LaGaO (P4/nmm)

This crystal was built from LaInO (P4/nmm) by replacing In by Al, then replacing Al by Ga.

PBEsol: plane-wave DFT (VASP), gave the structure
HSE06: hybrid DFT (VASP), relaxed for itself
MACE-MPA-0: machine-learned potential, relaxed for itself
r2SCAN: meta-GGA DFT (VASP), relaxed for itself

Computing times, on virtual CPUs of a shared Intel Xeon server
Method | k-points | One run
PBEsol (VASP) | 10×10×5 | 3 min on 1 CPU
r2SCAN (VASP) | 10×10×5 | 3.6 min on 2 CPUs
HSE06 (VASP) | 8×8×4 | 11 min on 16 CPUs
MACE-MPA-0 | n/a | under 1 s on 1 CPU
One run is the wall time to compute the 6-atom cell from scratch, at fixed geometry with those k-points, plus any analysis of its bands, orbitals and charges, which differs between methods. HSE06 (VASP) takes its exact exchange from every second k-point along each axis.

A machine-learned potential finds that this structure, once disturbed, distorts and gains at least 67 meV per atom. HSE06 tends to make a metal's bands too wide and its moments too large, so a GGA is often nearer to measurement. The density of states is a broadened average over interpolated bands, and can be 20% or more from the value at the Fermi level itself.

The crystal is tetragonal (P4/nmm). Its primitive cell in POSCAR format:
LaGaO
1.0
3.9421 0 0
0 3.9421 0
0 0 8.232
O Ga La
2 2 2
Direct
0 0 0
0.5 0.5 0
0.5 0 0.5632
0 0.5 0.4368
0.5 0 0.1508
0 0.5 0.8492

Formation energy (eV/atom): PBEsol gives −2.054, HSE06 gives −2.124, MACE-MPA-0 gives −2.118
Volume per atom (Å³): PBEsol gives 21.32, HSE06 gives 22.20, MACE-MPA-0 gives 21.60, r2SCAN gives 22.05
Density of states at E_F (states/eV per atom): PBEsol gives 0.56, HSE06 gives 0.41, r2SCAN gives 0.51
Highest phonon at Γ (cm⁻¹): PBEsol gives 456, MACE-MPA-0 gives 429, r2SCAN gives 453

It has no band gap in PBEsol, and the states at the Fermi level are mainly Ga p and La d. It has none in HSE06 either. TM in the program VASP has no result, as its relaxation didn't settle in 14 steps.

At 0 K, PBEsol finds a vibration that is very soft or unstable.